Relaxed structures: Ba3SnO

In Ba3SnO, one Sn atom in 7 was replaced by Si, P or Ge. All runs used one cell of 35 atoms, in which the atoms and the lattice relaxed.

Ba3SnO (Pm-3m), relaxed in r2SCAN+D3(BJ)-ATM:
{"group": "Pm-3m", "cell": {"a": 5.445}, "sites": [["Ba", "3c", 0, 0.5, 0.5], ["O", "1b", 0.5, 0.5, 0.5], ["Sn", "1a", 0, 0, 0]]}

Si substituting for Sn in Ba3SnO (Pm-3m), 1 in 7, relaxed in r2SCAN:
{"group": "R-3", "cell": {"a": 20.409, "c": 9.449}, "sites": [["Ba", "9e", 0, 0.5, 0], ["Ba", "18f", 0.0236, 0.118, 0.331], ["Ba", "18f", 0.0237, 0.6186, 0.3345], ["Ba", "18f", 0.0705, 0.8587, 0.0004], ["O", "3b", 0, 0, 0.5], ["O", "18f", 0.0475, 0.2375, 0.1662], ["Si", "3a", 0, 0, 0], ["Sn", "18f", 0.0477, 0.2379, 0.6665]]}

Si substituting for Sn in Ba3SnO (Pm-3m), 1 in 7, relaxed in PBEsol:
{"group": "R-3", "cell": {"a": 20.118, "c": 9.315}, "sites": [["Ba", "9e", 0, 0.5, 0], ["Ba", "18f", 0.0237, 0.6186, 0.3346], ["Ba", "18f", 0.0237, 0.118, 0.3309], ["Ba", "18f", 0.0705, 0.8588, 0.0003], ["O", "3b", 0, 0, 0.5], ["O", "18f", 0.0475, 0.2376, 0.1662], ["Si", "3a", 0, 0, 0], ["Sn", "18f", 0.0478, 0.238, 0.6663]]}

Si substituting for Sn in Ba3SnO (Pm-3m), 1 in 7, relaxed in r2SCAN+D3(BJ)-ATM:
{"group": "R-3", "cell": {"a": 20.318, "c": 9.406}, "sites": [["Ba", "9e", 0, 0.5, 0], ["Ba", "18f", 0.0237, 0.118, 0.3309], ["Ba", "18f", 0.0237, 0.6186, 0.3345], ["Ba", "18f", 0.0705, 0.8587, 0.0003], ["O", "3b", 0, 0, 0.5], ["O", "18f", 0.0475, 0.2376, 0.1662], ["Si", "3a", 0, 0, 0], ["Sn", "18f", 0.0477, 0.2379, 0.6664]]}

Si substituting for Sn in Ba3SnO (Pm-3m), 1 in 7, relaxed in HSE06:
{"group": "R-3", "cell": {"a": 20.396, "c": 9.441}, "sites": [["Ba", "9e", 0, 0.5, 0], ["Ba", "18f", 0.0236, 0.1181, 0.3311], ["Ba", "18f", 0.0236, 0.6185, 0.3348], ["Ba", "18f", 0.0704, 0.8587, 0.0005], ["O", "3b", 0, 0, 0.5], ["O", "18f", 0.0475, 0.2375, 0.1661], ["Si", "3a", 0, 0, 0], ["Sn", "18f", 0.0477, 0.2379, 0.6665]]}

P substituting for Sn in Ba3SnO (Pm-3m), 1 in 7, relaxed in r2SCAN:
{"group": "R-3", "cell": {"a": 20.36, "c": 9.425}, "sites": [["Ba", "9e", 0, 0.5, 0], ["Ba", "18f", 0.0238, 0.6189, 0.3336], ["Ba", "18f", 0.0244, 0.1185, 0.3314], ["Ba", "18f", 0.071, 0.8584, 0.9994], ["O", "3b", 0, 0, 0.5], ["O", "18f", 0.0473, 0.2366, 0.1658], ["P", "3a", 0, 0, 0], ["Sn", "18f", 0.048, 0.2374, 0.6669]]}

P substituting for Sn in Ba3SnO (Pm-3m), 1 in 7, relaxed in PBEsol:
{"group": "R-3", "cell": {"a": 20.067, "c": 9.281}, "sites": [["Ba", "9e", 0, 0.5, 0], ["Ba", "18f", 0.0238, 0.6189, 0.3337], ["Ba", "18f", 0.0244, 0.1181, 0.3305], ["Ba", "18f", 0.0709, 0.8587, 0.9994], ["O", "3b", 0, 0, 0.5], ["O", "18f", 0.0474, 0.2368, 0.1659], ["P", "3a", 0, 0, 0], ["Sn", "18f", 0.048, 0.2376, 0.6666]]}

P substituting for Sn in Ba3SnO (Pm-3m), 1 in 7, relaxed in r2SCAN+D3(BJ)-ATM:
{"group": "R-3", "cell": {"a": 20.268, "c": 9.382}, "sites": [["Ba", "9e", 0, 0.5, 0], ["Ba", "18f", 0.0238, 0.6189, 0.3336], ["Ba", "18f", 0.0245, 0.1184, 0.3312], ["Ba", "18f", 0.071, 0.8585, 0.9993], ["O", "3b", 0, 0, 0.5], ["O", "18f", 0.0473, 0.2367, 0.1658], ["P", "3a", 0, 0, 0], ["Sn", "18f", 0.048, 0.2374, 0.6669]]}

P substituting for Sn in Ba3SnO (Pm-3m), 1 in 7, relaxed in HSE06:
{"group": "R-3", "cell": {"a": 20.325, "c": 9.416}, "sites": [["Ba", "9e", 0, 0.5, 0], ["Ba", "18f", 0.0238, 0.6188, 0.3339], ["Ba", "18f", 0.0243, 0.1185, 0.3316], ["Ba", "18f", 0.071, 0.8583, 0.9996], ["O", "3b", 0, 0, 0.5], ["O", "18f", 0.0473, 0.2365, 0.1657], ["P", "3a", 0, 0, 0], ["Sn", "18f", 0.0479, 0.2374, 0.6669]]}

Ge substituting for Sn in Ba3SnO (Pm-3m), 1 in 7, relaxed in r2SCAN:
{"group": "R-3", "cell": {"a": 20.415, "c": 9.451}, "sites": [["Ba", "9e", 0, 0.5, 0], ["Ba", "18f", 0.0236, 0.1182, 0.3313], ["Ba", "18f", 0.0237, 0.6186, 0.3344], ["Ba", "18f", 0.0706, 0.8585, 0.0004], ["Ge", "3a", 0, 0, 0], ["O", "3b", 0, 0, 0.5], ["O", "18f", 0.0475, 0.2376, 0.1662], ["Sn", "18f", 0.0477, 0.2379, 0.6665]]}

Ge substituting for Sn in Ba3SnO (Pm-3m), 1 in 7, relaxed in PBEsol:
{"group": "R-3", "cell": {"a": 20.126, "c": 9.319}, "sites": [["Ba", "9e", 0, 0.5, 0], ["Ba", "18f", 0.0237, 0.6187, 0.3343], ["Ba", "18f", 0.0237, 0.1182, 0.3313], ["Ba", "18f", 0.0706, 0.8585, 0.0003], ["Ge", "3a", 0, 0, 0], ["O", "3b", 0, 0, 0.5], ["O", "18f", 0.0475, 0.2376, 0.1663], ["Sn", "18f", 0.0478, 0.238, 0.6663]]}

Ge substituting for Sn in Ba3SnO (Pm-3m), 1 in 7, relaxed in r2SCAN+D3(BJ)-ATM:
{"group": "R-3", "cell": {"a": 20.323, "c": 9.409}, "sites": [["Ba", "9e", 0, 0.5, 0], ["Ba", "18f", 0.0237, 0.1181, 0.3312], ["Ba", "18f", 0.0237, 0.6186, 0.3343], ["Ba", "18f", 0.0706, 0.8585, 0.0003], ["Ge", "3a", 0, 0, 0], ["O", "3b", 0, 0, 0.5], ["O", "18f", 0.0475, 0.2376, 0.1663], ["Sn", "18f", 0.0477, 0.2379, 0.6665]]}

Ge substituting for Sn in Ba3SnO (Pm-3m), 1 in 7, relaxed in HSE06:
{"group": "R-3", "cell": {"a": 20.405, "c": 9.445}, "sites": [["Ba", "9e", 0, 0.5, 0], ["Ba", "18f", 0.0236, 0.1182, 0.3316], ["Ba", "18f", 0.0237, 0.6186, 0.3346], ["Ba", "18f", 0.0706, 0.8584, 0.0005], ["Ge", "3a", 0, 0, 0], ["O", "3b", 0, 0, 0.5], ["O", "18f", 0.0475, 0.2375, 0.1662], ["Sn", "18f", 0.0477, 0.2379, 0.6665]]}
